Relaxed structures: Sc4AlN5

One point defect at a time was put into Sc4AlN5: N vacancy (next to 1 Al and 5 Sc); N vacancy (next to 2 Al and 4 Sc); Al-on-Sc antisite (site 1 of 2). The perfect cell has 30 atoms. Its lattice was held, and the atoms relaxed.

A neutral N vacancy (next to 1 Al and 5 Sc) in Sc4AlN5 (C2/m), 30-atom cell, relaxed in PBE (VASP):
29
Lattice="5.2011 -4.7091 0.014 5.2011 4.7091 0.014 -3.7646 0 6.7079" pbc="T T T"
Al 5.242 3.139 0.137
N 3.875 -1.57 0.625
N 9.087 -0.009 0.628
N 3.886 1.579 0.614
Sc 2.364 0.004 1.337
Sc 7.573 -1.57 1.356
Sc 7.566 1.566 1.351
N 0.94 -1.57 1.945
N 6.148 -0.003 1.989
N 0.947 1.572 1.975
Sc 4.723 -1.57 2.572
Sc -0.448 0.013 2.681
Sc 4.753 1.557 2.695
N 3.318 -3.141 3.37
N 3.318 0.001 3.37
N 3.304 3.139 3.382
Sc 7.126 0.037 4.05
Sc 1.925 1.533 4.036
Sc 1.905 -1.57 4.066
N 0.494 0.017 4.768
N 5.695 1.553 4.782
Sc -0.946 -1.57 5.379
Sc 4.226 0.035 5.444
Sc -0.975 1.535 5.43
N 2.778 -1.57 6.091
N -2.439 0.01 6.075
N 2.762 1.56 6.089
Al 1.419 -3.155 6.693
Al 1.419 0.016 6.693

A neutral Al-on-Sc antisite (site 1 of 2) in Sc4AlN5 (C2/m), 30-atom cell, relaxed in PBE (VASP):
30
Lattice="5.2011 -4.7091 0.014 5.2011 4.7091 0.014 -3.7646 0 6.7079" pbc="T T T"
Al 5.209 -3.133 0.037
Al 5.209 -0.007 0.037
Al 5.231 3.139 0.074
N 3.869 1.578 0.637
N 3.913 -1.57 0.707
N 9.07 -0.009 0.651
Sc 7.548 -1.57 1.349
Sc 2.386 0.004 1.341
Sc 7.587 1.565 1.355
N 0.947 -1.57 1.957
N 6.095 -0.046 1.986
N 0.894 1.616 1.972
Al 4.746 -1.57 2.64
Sc -0.46 0.019 2.665
Sc 4.741 1.551 2.679
N 3.345 -3.104 3.339
N 3.345 -0.035 3.339
N 3.315 3.139 3.38
Sc 1.907 -1.57 4.052
Sc 7.079 -0.011 4.075
Sc 1.878 1.581 4.061
N 5.651 -1.57 4.664
N 0.491 -0.001 4.758
N 5.692 1.571 4.772
Sc -0.926 -1.57 5.405
Sc 4.274 -0.015 5.39
Sc -0.927 1.585 5.376
N 2.775 -1.57 6.09
N -2.438 -0.005 6.089
N 2.763 1.575 6.103
